Relaxed structures: Ba2SnTiO6

Biaxial strain was applied to Ba2SnTiO6 in the (001) plane. Positive strain is tensile. The atoms and the rest of the lattice relaxed, so that the only stress is the imposed one.

Ba2SnTiO6 (P4/mmm), -1.6% biaxial strain in the (001) plane, relaxed in PBE (VASP):
{"group": "P4/mmm", "cell": {"a": 5.71, "c": 4.174}, "sites": [["Ba", "2f", 0, 0.5, 0], ["O", "1a", 0, 0, 0], ["O", "1c", 0.5, 0.5, 0], ["O", "4k", 0.2431, 0.2431, 0.5], ["Sn", "1d", 0.5, 0.5, 0.5], ["Ti", "1b", 0, 0, 0.5]]}

Ba2SnTiO6 (P4/mmm), -0.8% biaxial strain in the (001) plane, relaxed in PBE (VASP):
{"group": "P4/mmm", "cell": {"a": 5.757, "c": 4.15}, "sites": [["Ba", "2f", 0, 0.5, 0], ["O", "1a", 0, 0, 0], ["O", "1c", 0.5, 0.5, 0], ["O", "4k", 0.2431, 0.2431, 0.5], ["Sn", "1d", 0.5, 0.5, 0.5], ["Ti", "1b", 0, 0, 0.5]]}

Ba2SnTiO6 (P4/mmm), +0.8% biaxial strain in the (001) plane, relaxed in PBE (VASP):
{"group": "P4/mmm", "cell": {"a": 5.849, "c": 4.103}, "sites": [["Ba", "2f", 0, 0.5, 0], ["O", "1a", 0, 0, 0], ["O", "1c", 0.5, 0.5, 0], ["O", "4k", 0.2431, 0.2431, 0.5], ["Sn", "1d", 0.5, 0.5, 0.5], ["Ti", "1b", 0, 0, 0.5]]}

Ba2SnTiO6 (P4/mmm), +1.6% biaxial strain in the (001) plane, relaxed in PBE (VASP):
{"group": "P4/mmm", "cell": {"a": 5.896, "c": 4.082}, "sites": [["Ba", "2f", 0, 0.5, 0], ["O", "1a", 0, 0, 0], ["O", "1c", 0.5, 0.5, 0], ["O", "4k", 0.243, 0.243, 0.5], ["Sn", "1d", 0.5, 0.5, 0.5], ["Ti", "1b", 0, 0, 0.5]]}

Ba2SnTiO6 (P4/mmm), +1.6% biaxial strain in the (001) plane, other dimensions held, relaxed in PBE (VASP):
{"group": "P4/mmm", "cell": {"a": 5.896, "c": 4.126}, "sites": [["Ba", "2f", 0, 0.5, 0], ["O", "1a", 0, 0, 0], ["O", "1c", 0.5, 0.5, 0], ["O", "4k", 0.243, 0.243, 0.5], ["Sn", "1d", 0.5, 0.5, 0.5], ["Ti", "1b", 0, 0, 0.5]]}
